Relaxed structures: WP2

In WP2, one W atom in 12 was replaced by Sr or Y. All runs used one cell of 36 atoms, in which the atoms and the lattice relaxed.

Sr substituting for W in WP2 (C2/m), 1 in 12, relaxed in r2SCAN:
36
Lattice="-0.6327 4.8939 -6.5423 -0.6327 -4.8939 -6.5423 -8.6187 0 -0.049" pbc="T T T"
P -6.658 0 -12.505
Sr -9.293 0 -11.516
P -4.347 0 -10.025
P -8.42 -1.983 -9.92
P -8.42 1.983 -9.92
P -6.304 -1.686 -9.665
P -6.304 1.686 -9.665
P -2.357 0 -9.313
W -5.482 -3.265 -7.919
W -1.254 -1.644 -7.943
W -5.627 0 -7.933
W -1.254 1.644 -7.943
W -5.482 3.265 -7.919
P -8.006 -3.213 -7.268
P -8.076 0 -7.332
P -8.006 3.213 -7.268
P -3.721 -1.658 -7.184
P -3.721 1.658 -7.184
P -1.904 -3.119 -6.046
P -6.151 -1.63 -5.969
P -6.151 1.63 -5.969
P -1.904 3.119 -6.046
P -1.848 0 -5.86
W -8.644 -1.544 -5.286
W -4.316 0 -5.271
W -8.644 1.544 -5.286
W -4.331 -3.192 -5.244
W -4.331 3.192 -5.244
P -3.545 -1.624 -3.48
P -7.842 0 -3.47
P -3.545 1.624 -3.48
P -1.352 -1.586 -3.118
P -5.631 0 -3.123
P -1.352 1.586 -3.118
W -0.615 0 -1.32
P -3.078 0 -0.649

Sr substituting for W in WP2 (C2/m), 1 in 12, relaxed in PBEsol:
36
Lattice="-0.6432 4.8143 -6.5233 -0.6432 -4.8143 -6.5233 -8.5875 0 -0.0656" pbc="T T T"
P -6.703 0 -12.465
Sr -9.32 0 -11.469
P -4.358 0 -10.015
P -8.401 -1.965 -9.906
P -8.401 1.965 -9.906
P -6.287 -1.66 -9.652
P -6.287 1.66 -9.652
P -2.383 0 -9.25
W -5.476 -3.224 -7.903
W -1.252 -1.627 -7.921
W -5.607 0 -7.925
W -1.252 1.627 -7.921
W -5.476 3.224 -7.903
P -7.967 -3.184 -7.254
P -8.032 0 -7.334
P -7.967 3.184 -7.254
P -3.706 -1.63 -7.187
P -3.706 1.63 -7.187
P -1.921 -3.077 -6.016
P -6.155 -1.604 -5.952
P -6.155 1.604 -5.952
P -1.921 3.077 -6.016
P -1.873 0 -5.852
W -8.626 -1.518 -5.296
W -4.318 0 -5.267
W -8.626 1.518 -5.296
W -4.329 -3.152 -5.24
W -4.329 3.152 -5.24
P -3.546 -1.594 -3.48
P -7.827 0 -3.474
P -3.546 1.594 -3.48
P -1.353 -1.556 -3.118
P -5.617 0 -3.133
P -1.353 1.556 -3.118
W -0.607 0 -1.318
P -3.046 0 -0.668

Sr substituting for W in WP2 (C2/m), 1 in 12, relaxed in r2SCAN+SOC:
36
Lattice="-0.6324 4.895 -6.5374 -0.6324 -4.895 -6.5374 -8.6235 0 -0.048" pbc="T T T"
P -6.654 0 -12.494
Sr -9.286 0 -11.508
P -4.348 0 -10.017
P -8.425 -1.989 -9.91
P -8.425 1.989 -9.91
P -6.307 -1.687 -9.658
P -6.307 1.687 -9.658
P -2.354 0 -9.314
W -5.485 -3.263 -7.911
W -1.255 -1.644 -7.936
W -5.63 0 -7.925
W -1.255 1.644 -7.936
W -5.485 3.263 -7.911
P -8.012 -3.21 -7.264
P -8.081 0 -7.33
P -8.012 3.21 -7.264
P -3.723 -1.658 -7.181
P -3.723 1.658 -7.181
P -1.904 -3.121 -6.038
P -6.153 -1.63 -5.963
P -6.153 1.63 -5.963
P -1.904 3.121 -6.038
P -1.849 0 -5.855
W -8.65 -1.544 -5.283
W -4.318 0 -5.268
W -8.65 1.544 -5.283
W -4.332 -3.189 -5.24
W -4.332 3.189 -5.24
P -3.547 -1.623 -3.478
P -7.846 0 -3.464
P -3.547 1.623 -3.478
P -1.354 -1.586 -3.115
P -5.634 0 -3.118
P -1.354 1.586 -3.115
W -0.616 0 -1.316
P -3.081 0 -0.647

Sr substituting for W in WP2 (C2/m), 1 in 12, relaxed in HSE06:
36
Lattice="-0.602 4.8152 -6.5417 -0.602 -4.8152 -6.5417 -8.5925 0 -0.011" pbc="T T T"
P -6.559 0 -12.481
Sr -9.139 0 -11.576
P -4.262 0 -9.957
P -8.365 -1.909 -9.866
P -8.365 1.909 -9.866
P -6.244 -1.648 -9.648
P -6.244 1.648 -9.648
P -2.21 0 -9.457
W -5.439 -3.228 -7.907
W -1.23 -1.611 -7.928
W -5.57 0 -7.894
W -1.23 1.611 -7.928
W -5.439 3.228 -7.907
P -7.952 -3.132 -7.272
P -8.021 0 -7.265
P -7.952 3.132 -7.272
P -3.697 -1.61 -7.202
P -3.697 1.61 -7.202
P -1.879 -3.075 -6.036
P -1.879 3.075 -6.036
P -6.109 -1.587 -5.887
P -1.835 0 -5.874
P -6.109 1.587 -5.887
W -4.284 -3.157 -5.215
W -8.595 -1.531 -5.234
W -4.303 0 -5.208
W -8.595 1.531 -5.234
W -4.284 3.157 -5.215
P -3.521 -1.594 -3.441
P -7.817 0 -3.416
P -3.521 1.594 -3.441
P -1.345 -1.57 -3.114
P -5.618 0 -3.107
P -1.345 1.57 -3.114
W -0.617 0 -1.31
P -3.065 0 -0.659

Y substituting for W in WP2 (C2/m), 1 in 12, relaxed in r2SCAN:
36
Lattice="-0.616 4.8495 -6.5508 -0.616 -4.8495 -6.5508 -8.5954 0 -0.0279" pbc="T T T"
P -6.61 0 -12.486
Y -9.182 0 -11.751
P -8.425 -1.757 -9.95
P -4.225 0 -9.99
P -8.425 1.757 -9.95
P -6.271 -1.65 -9.664
P -6.271 1.65 -9.664
P -2.116 0 -9.544
W -5.48 -3.232 -7.918
W -1.237 -1.621 -7.905
W -5.562 0 -7.917
W -1.237 1.621 -7.905
W -5.48 3.232 -7.918
P -7.972 -3.147 -7.277
P -8.025 0 -7.254
P -7.972 3.147 -7.277
P -3.723 -1.611 -7.203
P -3.723 1.611 -7.203
P -1.887 -3.121 -6.014
P -1.887 3.121 -6.014
P -6.125 -1.6 -5.92
P -1.842 0 -5.883
P -6.125 1.6 -5.92
W -4.301 -3.182 -5.23
W -8.609 -1.562 -5.235
W -4.315 0 -5.209
W -8.609 1.562 -5.235
W -4.301 3.182 -5.23
P -3.536 -1.613 -3.452
P -7.839 0 -3.458
P -3.536 1.613 -3.452
P -1.346 -1.603 -3.103
P -5.644 0 -3.104
P -1.346 1.603 -3.103
W -0.635 0 -1.338
P -3.072 0 -0.653

Y substituting for W in WP2 (C2/m), 1 in 12, relaxed in PBEsol:
36
Lattice="-0.6163 4.7716 -6.5371 -0.6163 -4.7716 -6.5371 -8.564 0 -0.0313" pbc="T T T"
P -6.614 0 -12.454
Y -9.16 0 -11.748
P -4.207 0 -9.965
P -8.409 -1.716 -9.928
P -8.409 1.716 -9.928
P -6.248 -1.62 -9.653
P -6.248 1.62 -9.653
P -2.083 0 -9.539
W -5.465 -3.183 -7.9
W -1.231 -1.598 -7.88
W -5.541 0 -7.903
W -1.231 1.598 -7.88
W -5.465 3.183 -7.9
P -7.93 -3.105 -7.28
P -7.93 3.105 -7.28
P -3.698 -1.582 -7.203
P -7.979 0 -7.245
P -3.698 1.582 -7.203
P -1.895 -3.079 -5.983
P -1.895 3.079 -5.983
P -6.121 -1.581 -5.897
P -1.858 0 -5.867
P -6.121 1.581 -5.897
W -4.287 -3.139 -5.218
W -8.584 -1.539 -5.227
W -4.305 0 -5.203
W -8.584 1.539 -5.227
W -4.287 3.139 -5.218
P -3.53 -1.587 -3.443
P -7.818 0 -3.445
P -3.53 1.587 -3.443
P -1.341 -1.577 -3.099
P -5.622 0 -3.107
P -1.341 1.577 -3.099
W -0.627 0 -1.337
P -3.045 0 -0.661

Y substituting for W in WP2 (C2/m), 1 in 12, relaxed in r2SCAN+SOC:
36
Lattice="-0.6164 4.8503 -6.5487 -0.6164 -4.8503 -6.5487 -8.5968 0 -0.0284" pbc="T T T"
P -6.611 0 -12.479
Y -9.184 0 -11.745
P -4.226 0 -9.987
P -8.427 -1.761 -9.948
P -8.427 1.761 -9.948
P -6.272 -1.651 -9.661
P -6.272 1.651 -9.661
P -2.118 0 -9.54
W -5.483 -3.232 -7.914
W -1.238 -1.623 -7.902
W -5.563 0 -7.915
W -1.238 1.623 -7.902
W -5.483 3.232 -7.914
P -7.974 -3.149 -7.276
P -8.027 0 -7.257
P -7.974 3.149 -7.276
P -3.724 -1.612 -7.203
P -3.724 1.612 -7.203
P -1.887 -3.122 -6.01
P -1.887 3.122 -6.01
P -6.125 -1.601 -5.917
P -1.842 0 -5.881
P -6.125 1.601 -5.917
W -4.302 -3.182 -5.23
W -8.61 -1.56 -5.235
W -4.316 0 -5.21
W -8.61 1.56 -5.235
W -4.302 3.182 -5.23
P -3.538 -1.613 -3.452
P -7.84 0 -3.457
P -3.538 1.613 -3.452
P -1.346 -1.603 -3.102
P -5.644 0 -3.104
P -1.346 1.603 -3.102
W -0.635 0 -1.338
P -3.073 0 -0.653

Y substituting for W in WP2 (C2/m), 1 in 12, relaxed in HSE06:
36
Lattice="-0.6017 4.7928 -6.5328 -0.6017 -4.7928 -6.5328 -8.5621 0 -0.0123" pbc="T T T"
P -6.562 0 -12.427
Y -9.115 0 -11.715
P -8.376 -1.72 -9.902
P -4.18 0 -9.945
P -8.376 1.72 -9.902
P -6.232 -1.63 -9.638
P -6.232 1.63 -9.638
P -2.072 0 -9.544
W -5.449 -3.198 -7.89
W -1.221 -1.603 -7.886
W -5.526 0 -7.888
W -1.221 1.603 -7.886
W -5.449 3.198 -7.89
P -7.923 -3.098 -7.253
P -7.923 3.098 -7.253
P -3.695 -1.587 -7.196
P -7.977 0 -7.224
P -3.695 1.587 -7.196
P -1.878 -3.083 -5.995
P -1.878 3.083 -5.995
P -6.091 -1.575 -5.874
P -1.832 0 -5.867
P -6.091 1.575 -5.874
W -4.269 -3.148 -5.2
W -8.567 -1.553 -5.204
W -4.29 0 -5.175
W -8.567 1.553 -5.204
W -4.269 3.148 -5.2
P -3.512 -1.591 -3.424
P -7.806 0 -3.424
P -3.512 1.591 -3.424
P -1.338 -1.586 -3.098
P -5.626 0 -3.097
P -1.338 1.586 -3.098
W -0.632 0 -1.321
P -3.061 0 -0.659
